Relaxed structures: In12Ga2SnP13

A second Sn atom was put on P sites at different distances from the first, in Sn-doped In6GaP7. All runs used one cell of 28 atoms, in which the atoms and the lattice relaxed.

In12Ga2SnP13 (R3), relaxed in r2SCAN:
{"group": "R3", "cell": {"a": 10.986, "c": 20.509}, "sites": [["Ga", "3a", 0, 0, 0.3488], ["Ga", "3a", 0, 0, 0.858], ["In", "9b", 0.0528, 0.8133, 0.0234], ["In", "9b", 0.0532, 0.8006, 0.5262], ["In", "9b", 0.1398, 0.4258, 0.8579], ["In", "9b", 0.1457, 0.4268, 0.3588], ["P", "3a", 0, 0, 0.9754], ["P", "9b", 0.0466, 0.8121, 0.1482], ["P", "9b", 0.0521, 0.8097, 0.6503], ["P", "9b", 0.1491, 0.4394, 0.9821], ["P", "9b", 0.1541, 0.4457, 0.4844], ["Sn", "3a", 0, 0, 0.4739]]}

In12Ga2SnP13 (R3), relaxed in PBEsol:
{"group": "R3", "cell": {"a": 10.931, "c": 20.418}, "sites": [["Ga", "3a", 0, 0, 0.3485], ["Ga", "3a", 0, 0, 0.8581], ["In", "9b", 0.0527, 0.8134, 0.0235], ["In", "9b", 0.0533, 0.8006, 0.5262], ["In", "9b", 0.1395, 0.4256, 0.8579], ["In", "9b", 0.1458, 0.4267, 0.3588], ["P", "3a", 0, 0, 0.9756], ["P", "9b", 0.0464, 0.812, 0.1484], ["P", "9b", 0.0523, 0.8098, 0.6503], ["P", "9b", 0.1489, 0.4391, 0.9821], ["P", "9b", 0.154, 0.4454, 0.4842], ["Sn", "3a", 0, 0, 0.4738]]}

In12Ga2SnP13 (R3), relaxed in r2SCAN+SOC:
{"group": "R3", "cell": {"a": 10.987, "c": 20.485}, "sites": [["Ga", "3a", 0, 0, 0.3488], ["Ga", "3a", 0, 0, 0.8579], ["In", "9b", 0.0527, 0.8132, 0.0233], ["In", "9b", 0.0533, 0.8005, 0.526], ["In", "9b", 0.1398, 0.4259, 0.8578], ["In", "9b", 0.1457, 0.4269, 0.3588], ["P", "3a", 0, 0, 0.9755], ["P", "9b", 0.0463, 0.812, 0.1483], ["P", "9b", 0.052, 0.8097, 0.6503], ["P", "9b", 0.1491, 0.4394, 0.9822], ["P", "9b", 0.154, 0.4457, 0.4844], ["Sn", "3a", 0, 0, 0.4741]]}

In6GaSnP6 (P1), close pair, relaxed in r2SCAN:
28
Lattice="-0.0581 -6.6194 -6.9117 5.6423 -3.0338 6.7026 -5.5201 -3.03 6.6057" pbc="T T T"
In 0.738 -4.33 -2.957
P 1.578 -8.345 -0.594
P -2.404 -6.936 -0.543
Sn 0.759 -4.346 -0.056
Ga -0.133 -6.873 -0.026
In -3.266 -9.238 0.18
In 3.987 -7.723 0.224
In -0.893 -2.192 0.499
Sn 0.115 -6.072 2.539
P -3.159 -9.112 2.727
P 0.831 -10.626 2.76
P 4.041 -7.676 2.79
P -4.136 -4.896 3.011
P 3.473 -3.476 3.041
P -0.813 -2.057 3.035
In -0.729 -8.705 3.431
In 3.16 -9.923 3.602
In 2.601 -5.772 3.727
In -1.717 -4.355 3.708
In 1.65 -1.792 3.759
P -0.585 -8.503 6.028
P 2.439 -5.793 6.281
P -1.566 -4.391 6.256
In 1.716 -8.088 7.124
In -2.126 -6.736 7.093
In 0.813 -4.021 7.11
Ga 0.111 -6.117 10.493
P 0.067 -6.022 12.869

In6GaSnP6 (P1), close pair, relaxed in PBEsol:
28
Lattice="-0.0573 -6.5897 -6.8766 5.6175 -3.015 6.6632 -5.4934 -3.0092 6.5656" pbc="T T T"
In 0.734 -4.318 -2.929
P 1.583 -8.308 -0.601
P -2.4 -6.9 -0.543
Ga -0.131 -6.845 -0.036
Sn 0.755 -4.321 -0.047
In -3.253 -9.192 0.176
In 3.972 -7.676 0.214
In -0.895 -2.177 0.5
Sn 0.118 -6.032 2.519
P 0.833 -10.569 2.734
P -3.14 -9.062 2.709
P 4.026 -7.629 2.769
P -4.122 -4.876 2.997
P 3.457 -3.457 3.015
P -0.811 -2.044 3.023
In -0.718 -8.653 3.395
In 3.145 -9.864 3.575
In 2.594 -5.74 3.702
In -1.716 -4.331 3.682
In 1.644 -1.785 3.73
P -0.572 -8.451 5.979
P 2.429 -5.763 6.243
P -1.559 -4.363 6.216
In -2.108 -6.701 7.042
In 1.711 -8.047 7.087
In 0.81 -3.998 7.063
Ga 0.114 -6.079 10.432
P 0.066 -5.981 12.798

In6GaSnP6 (P1), close pair, relaxed in r2SCAN+SOC:
28
Lattice="-0.0578 -6.6158 -6.9087 5.6397 -3.0338 6.7011 -5.5182 -3.03 6.6047" pbc="T T T"
In 0.738 -4.327 -2.958
P 1.577 -8.342 -0.593
P -2.403 -6.934 -0.541
Sn 0.759 -4.343 -0.059
Ga -0.133 -6.868 -0.023
In -3.264 -9.234 0.182
In 3.985 -7.721 0.225
In -0.892 -2.192 0.499
Sn 0.115 -6.072 2.542
P -3.158 -9.109 2.728
P 0.831 -10.622 2.761
P 4.038 -7.674 2.791
P -4.133 -4.895 3.01
P 3.47 -3.476 3.04
P -0.813 -2.058 3.034
In -0.729 -8.703 3.434
In 3.159 -9.921 3.603
In 2.6 -5.771 3.727
In -1.715 -4.355 3.708
In 1.649 -1.792 3.758
P -0.586 -8.501 6.03
P 2.438 -5.791 6.281
P -1.565 -4.391 6.255
In 1.714 -8.086 7.123
In -2.127 -6.734 7.092
In 0.813 -4.02 7.109
Ga 0.111 -6.117 10.491
P 0.066 -6.022 12.867

In6GaSnP6 (R3), far pair, relaxed in r2SCAN:
{"group": "R3", "cell": {"a": 11.059, "c": 10.365}, "sites": [["Ga", "3a", 0, 0, 0.6977], ["In", "9b", 0.0494, 0.8082, 0.3816], ["In", "9b", 0.1368, 0.4138, 0.722], ["P", "9b", 0.0421, 0.8179, 0.6296], ["P", "9b", 0.1429, 0.4276, 0.9682], ["Sn", "3a", 0, 0, 0.9483]]}

In6GaSnP6 (R3), far pair, relaxed in PBEsol:
{"group": "R3", "cell": {"a": 11.002, "c": 10.314}, "sites": [["Ga", "3a", 0, 0, 0.697], ["In", "9b", 0.0494, 0.808, 0.3815], ["In", "9b", 0.1368, 0.4137, 0.7223], ["P", "9b", 0.0423, 0.8177, 0.6294], ["P", "9b", 0.1428, 0.4274, 0.9684], ["Sn", "3a", 0, 0, 0.9481]]}

In6GaSnP6 (R3), far pair, relaxed in r2SCAN+SOC:
{"group": "R3", "cell": {"a": 11.068, "c": 10.337}, "sites": [["Ga", "3a", 0, 0, 0.6976], ["In", "9b", 0.049, 0.8081, 0.3815], ["In", "9b", 0.1365, 0.4135, 0.7213], ["P", "9b", 0.0418, 0.8178, 0.6302], ["P", "9b", 0.1428, 0.4279, 0.9682], ["Sn", "3a", 0, 0, 0.9491]]}

In6GaP7 (R3), relaxed in r2SCAN+SOC:
{"group": "R3", "cell": {"a": 10.92, "c": 10.115}, "sites": [["Ga", "3a", 0, 0, 0.7151], ["In", "9b", 0.0501, 0.8112, 0.385], ["In", "9b", 0.144, 0.4274, 0.71], ["P", "3a", 0, 0, 0.9505], ["P", "9b", 0.0427, 0.8183, 0.6377], ["P", "9b", 0.1452, 0.4286, 0.962]]}
